Al10P8SbAs (Pm)

Al10P8SbAs was built from Ga5P4As (R3m; itself made from GaP by substitution) by replacing 50% of the As by Sb in an ordered pattern, then replacing Ga by Al.

VASP relaxed the cell in PBE, with PBE PAW potentials (Al, P, As, Sb), a 450 eV cutoff, Gaussian smearing of 0.02 eV. That geometry also served for the hybrid HSE03 (VASP). A copy was also relaxed with the machine-learned potential PET-MAD-S 1.6+D3(BJ).

Computing times, on virtual CPUs of a shared server
Method | k-points | One run
PBE (VASP) | 6×3×2 | not given
r2SCAN (GPAW) | 6×3×2 | 9.2 min on 8 CPUs
HSE03 (VASP) | 3×2×1 | not given
PET-MAD-S 1.6+D3(BJ) | n/a | under 1 s on 1 CPU
One run is the wall time to compute the 20-atom cell from scratch, at fixed geometry with those k-points, plus any analysis of its bands, orbitals and charges, which differs between methods.

The formation energy's elemental references include orthorhombic P. A review of the runs doubts the band gap from HSE03 (VASP), as the step to a band edge, which was taken from another method's bands, may not hold here.

The crystal is monoclinic (Pm). Its primitive cell in POSCAR format:
Al10P8SbAs
1.0
-1.9794 -3.4284 0
-5.9338 3.4259 -0.0021
1.9736 -1.1395 -16.1762
P Al Sb As
8 10 1 1
Direct
0 0.8507 0.5545
0.5 0.3513 0.551
0.5 0.9506 0.3597
0 0.4554 0.3563
0.5 0.1507 0.9413
0 0.6445 0.9438
0 0.2494 0.7461
0.5 0.749 0.7491
0 0.9945 0.9851
0.5 0.4987 0.994
0.5 0.1001 0.7939
0 0.5965 0.7959
0 0.2008 0.5988
0.5 0.6994 0.6013
0 0.8017 0.4074
0.5 0.3023 0.403
0.5 0.8885 0.2129
0 0.4176 0.2089
0 0.0497 0.148
0.5 0.5484 0.149

Band gap (eV): PBE gives 0.43, HSE03 gives 0.93
Formation energy (eV/atom): PBE gives −0.537, PET-MAD-S 1.6+D3(BJ) gives −0.625
Volume per atom (Å³): PBE gives 21.94, PET-MAD-S 1.6+D3(BJ) gives 21.24
Bulk modulus (GPa): PET-MAD-S 1.6+D3(BJ) gives 76

In PBE the gap is nearly direct; the valence edge is mainly Sb p; the conduction edge is mainly Al p and P s.

At 0 K, PET-MAD-S 1.6+D3(BJ) finds no imaginary vibration in a supercell of 80 atoms.